Relaxed structures: KSeO2F

In KSeO2F, every K atom was replaced by Na, Rb, Ag or Tl. Each began in the structure of KSeO2F, and the atoms and the lattice relaxed within its symmetry.

KSeO2F (P21/m), relaxed in r2SCAN (VASP):
{"group": "P2_1/m", "cell": {"a": 4.516, "b": 5.994, "c": 7.048, "beta": 107.36}, "sites": [["F", "2e", 0.1492, 0.25, 0.0876], ["K", "2e", 0.17, 0.75, 0.3245], ["O", "4f", 0.3413, 0.5292, 0.7039], ["Se", "2e", 0.4103, 0.75, 0.8501]]}

KSeO2F (P21/m), relaxed in PBEsol (GPAW):
{"group": "P2_1/m", "cell": {"a": 4.443, "b": 6.012, "c": 7.048, "beta": 107.8}, "sites": [["F", "2e", 0.1281, 0.25, 0.0832], ["K", "2e", 0.1691, 0.75, 0.3289], ["O", "4f", 0.3465, 0.5286, 0.7057], ["Se", "2e", 0.4194, 0.75, 0.8533]]}

NaSeO2F (P21/m), unstable to distortion according to a learned potential, relaxed in PBEsol (GPAW):
{"group": "P2_1/m", "cell": {"a": 3.644, "b": 5.827, "c": 7.052, "beta": 92.73}, "sites": [["F", "2e", 0.2062, 0.25, 0.0149], ["Na", "2e", 0.202, 0.25, 0.3525], ["O", "4f", 0.2837, 0.0253, 0.6814], ["Se", "2e", 0.4714, 0.25, 0.7949]]}

RbSeO2F (P21/m), relaxed in PBEsol (GPAW):
{"group": "P2_1/m", "cell": {"a": 4.563, "b": 6.224, "c": 7.269, "beta": 107.11}, "sites": [["F", "2e", 0.1413, 0.25, 0.0896], ["O", "4f", 0.3485, 0.5357, 0.7143], ["Rb", "2e", 0.169, 0.75, 0.3257], ["Se", "2e", 0.422, 0.75, 0.8561]]}

AgSeO2F (P21/m), unstable to distortion according to a learned potential, relaxed in PBEsol (GPAW):
{"group": "P2_1/m", "cell": {"a": 4.202, "b": 5.372, "c": 6.727, "beta": 92.61}, "sites": [["Ag", "2e", 0.2687, 0.75, 0.641], ["F", "2e", 0.3377, 0.25, 0.8911], ["O", "4f", 0.2319, 0.5061, 0.3199], ["Se", "2e", 0.224, 0.75, 0.1651]]}

TlSeO2F (P21/m), relaxed in PBEsol (GPAW):
{"group": "P2_1/m", "cell": {"a": 4.469, "b": 6.158, "c": 7.203, "beta": 106.03}, "sites": [["F", "2e", 0.1544, 0.25, 0.0937], ["O", "4f", 0.3328, 0.5332, 0.7102], ["Se", "2e", 0.4035, 0.75, 0.854], ["Tl", "2e", 0.1797, 0.75, 0.3342]]}

TlSeO2F (P21/m), held on the lattice of KSeO2F, relaxed in r2SCAN (VASP):
{"group": "P2_1/m", "cell": {"a": 4.517, "b": 5.994, "c": 7.046, "beta": 107.34}, "sites": [["F", "2e", 0.1826, 0.25, 0.0957], ["O", "4f", 0.3032, 0.5292, 0.7174], ["Se", "2e", 0.3835, 0.75, 0.8644], ["Tl", "2e", 0.199, 0.75, 0.3358]]}

TlSeO2F (P21/m), held on the lattice of KSeO2F, relaxed in PBEsol (GPAW):
{"group": "P2_1/m", "cell": {"a": 4.443, "b": 6.012, "c": 7.048, "beta": 107.8}, "sites": [["F", "2e", 0.1596, 0.25, 0.0888], ["O", "4f", 0.312, 0.528, 0.7187], ["Se", "2e", 0.3926, 0.75, 0.867], ["Tl", "2e", 0.1971, 0.75, 0.3382]]}
